Computed properties of BaPt4In6 (I-42m)

The starting structure is a calculated one from the Alexandria database (agm006048808).

How was it computed?
The geometry is from r2SCAN (our DFT code, 500 eV cutoff) under symmetry constraints. Single-point runs followed with the hybrid HSE06 (our DFT code). Values from PBEsol (our DFT code) and the machine-learned potential PET-MAD-S 1.6 follow a separate relaxation.

Computing times, on virtual CPUs of a shared AMD EPYC server
Method | k-points | One run
r2SCAN (our DFT code) | 6×6×6 | 2.1 min on 1 CPU
r2SCAN (VASP) | 6×6×6 | not given
PBEsol (our DFT code) | 6×6×6 | 92 s on 1 CPU
r2SCAN+D3(BJ)-ATM (our DFT code) | 6×6×6 | 2.7 min on 2 CPUs
HSE06 (our DFT code) | 6×6×6 | 3.3 min on 12 CPUs
HISS (our DFT code) | 6×6×6 | 6.2 min on 12 CPUs
PET-MAD-S 1.6 | n/a | under 1 s on 1 CPU
One run is the wall time to compute the 11-atom cell from scratch, at fixed geometry with those k-points, plus any analysis of its bands, orbitals and charges, which differs between methods.

HSE06 tends to make a metal's bands too wide and its moments too large, so a GGA is often nearer to measurement. The density of states is a broadened average over interpolated bands, and can be 20% or more from the value at the Fermi level itself.

Where are the atoms?
data_BaPt4In6
_symmetry_space_group_name_H-M 'I-42m'
_symmetry_Int_Tables_number 121
_cell_length_a 7.114
_cell_length_b 7.114
_cell_length_c 9.996
_cell_angle_alpha 90
_cell_angle_beta 90
_cell_angle_gamma 90
loop_
_atom_site_label
_atom_site_fract_x
_atom_site_fract_y
_atom_site_fract_z
In1 0 0.5 0
In2 0.3235 0.3235 0.2024
Ba1 0 0 0
Pt1 0.1725 0.1725 0.4204

What does the calculation predict?
Property | r2SCAN | HSE06 | PBEsol | PET-MAD-S 1.6
Formation energy (eV/atom) | −0.678 | n/a | −0.566 | −0.662
Volume per atom (Å³) | 22.99 | n/a | 22.51 | 23.05
Bulk modulus (GPa) | n/a | n/a | 102 | 93
Density of states within 0.4 eV of E_F (states/eV per atom) | 0.34 | 0.29 | 0.36 | n/a
Shear modulus (GPa) | n/a | n/a | 51 | 44
Debye temperature from elasticity (K) | n/a | n/a | 255 | 240
Highest phonon at Γ (cm⁻¹) | n/a | n/a | 201 | 202

It has no band gap in r2SCAN. It has none in HSE06 or HISS either.

What is known of its stability?
At 0 K, PBEsol finds no imaginary vibration at the zone centre.